Relaxed structures: B3P2As

In B3P2As, every P atom was replaced by N or Sb. Each began in the structure of B3P2As, and the atoms and the lattice relaxed within its symmetry.

B3P2As (P3m1), relaxed in LDA (ABINIT):
{"group": "P3m1", "cell": {"a": 3.231, "c": 7.917}, "sites": [["As", "1b", "1/3", "2/3", 0.9178], ["B", "1a", 0, 0, 0.0092], ["B", "1b", "1/3", "2/3", 0.658], ["B", "1c", "2/3", "1/3", 0.3332], ["P", "1a", 0, 0, 0.2528], ["P", "1c", "2/3", "1/3", 0.579]]}

B3P2As (P3m1), relaxed in rSCAN (GPAW):
{"group": "P3m1", "cell": {"a": 3.265, "c": 7.997}, "sites": [["As", "1b", "1/3", "2/3", 0.9181], ["B", "1a", 0, 0, 0.0091], ["B", "1b", "1/3", "2/3", 0.658], ["B", "1c", "2/3", "1/3", 0.3332], ["P", "1a", 0, 0, 0.2526], ["P", "1c", "2/3", "1/3", 0.5789]]}

B3N2As (P3m1), relaxed in rSCAN (GPAW):
{"group": "P3m1", "cell": {"a": 2.845, "c": 7.088}, "sites": [["As", "1b", "1/3", "2/3", 0.9164], ["B", "1a", 0, 0, 0.049], ["B", "1b", "1/3", "2/3", 0.6247], ["B", "1c", "2/3", "1/3", 0.3375], ["N", "1a", 0, 0, 0.2668], ["N", "1c", "2/3", "1/3", 0.5556]]}

B3Sb2As (P3m1), relaxed in r2SCAN (VASP):
{"group": "P3m1", "cell": {"a": 3.615, "c": 8.855}, "sites": [["As", "1b", "1/3", "2/3", 0.913], ["B", "1a", 0, 0, 0.9871], ["B", "1b", "1/3", "2/3", 0.68], ["B", "1c", "2/3", "1/3", 0.3343], ["Sb", "1a", 0, 0, 0.2452], ["Sb", "1c", "2/3", "1/3", 0.5903]]}

B3Sb2As (P3m1), relaxed in PBEsol (GPAW):
{"group": "P3m1", "cell": {"a": 3.59, "c": 8.796}, "sites": [["As", "1b", "1/3", "2/3", 0.9136], ["B", "1a", 0, 0, 0.9875], ["B", "1b", "1/3", "2/3", 0.6794], ["B", "1c", "2/3", "1/3", 0.3344], ["Sb", "1a", 0, 0, 0.2451], ["Sb", "1c", "2/3", "1/3", 0.5899]]}

B3Sb2As (P3m1), relaxed in LDA (ABINIT):
{"group": "P3m1", "cell": {"a": 3.567, "c": 8.739}, "sites": [["As", "1b", "1/3", "2/3", 0.9135], ["B", "1a", 0, 0, 0.987], ["B", "1b", "1/3", "2/3", 0.68], ["B", "1c", "2/3", "1/3", 0.3344], ["Sb", "1a", 0, 0, 0.2449], ["Sb", "1c", "2/3", "1/3", 0.5902]]}

B3Sb2As (P3m1), relaxed in rSCAN (GPAW):
{"group": "P3m1", "cell": {"a": 3.605, "c": 8.828}, "sites": [["As", "1b", "1/3", "2/3", 0.9131], ["B", "1a", 0, 0, 0.9877], ["B", "1b", "1/3", "2/3", 0.6793], ["B", "1c", "2/3", "1/3", 0.3343], ["Sb", "1a", 0, 0, 0.2454], ["Sb", "1c", "2/3", "1/3", 0.5902]]}
